Orthorhombic CaRu2CP from first principles

The starting structure is a calculated one, made by putting other elements into a structure from the Materials Project or the Crystallography Open Database and relaxing it with the learned potential PET-OMat.

Structure relaxed by r2SCAN in the program VASP. Relaxed separately: PBEsol (Quantum ESPRESSO) and the machine-learned potential PET-OMat-S.

Computing times, on virtual CPUs of a shared Intel Xeon server
Method | k-points | One run
r2SCAN (VASP) | 10×10×5 | not given
r2SCAN (GPAW) | 10×10×5 | 6.8 min on 8 CPUs
PBEsol (Quantum ESPRESSO) | 10×10×5 | not given
mBEEF (VASP) | 10×10×5 | not given
PET-OMat-S | n/a | under 1 s on 1 CPU
One run is the wall time to compute the 10-atom cell from scratch, at fixed geometry with those k-points, plus any analysis of its bands, orbitals and charges, which differs between methods.

The formation energy's elemental references include diamond-cubic C and orthorhombic P. The density of states is a broadened average over interpolated bands, and can be 20% or more from the value at the Fermi level itself.

{"space_group": "Cmcm (No. 63)", "abc_angstrom": [3.811, 10.897, 7.078], "angles": [90, 90, 90], "sites": [["C", "4a", 0, 0, 0], ["P", "4c", 0, 0.2684, 0.25], ["Ca", "4c", 0, 0.543, 0.25], ["Ru", "8f", 0, 0.1657, 0.5532]]}

Formation energy (eV/atom): r2SCAN gives −0.595, PBEsol gives −0.519, PET-OMat-S gives −0.505
Volume per atom (Å³): r2SCAN gives 14.70, PBEsol gives 14.37, PET-OMat-S gives 14.89
Bulk modulus (GPa): PET-OMat-S gives 162
Density of states at E_F (states/eV per atom): r2SCAN gives 0.42, PBEsol gives 0.45

It has no band gap in r2SCAN, and the states at the Fermi level are mainly Ru d.

At 0 K, PET-OMat-S finds no imaginary vibration in a supercell of 80 atoms.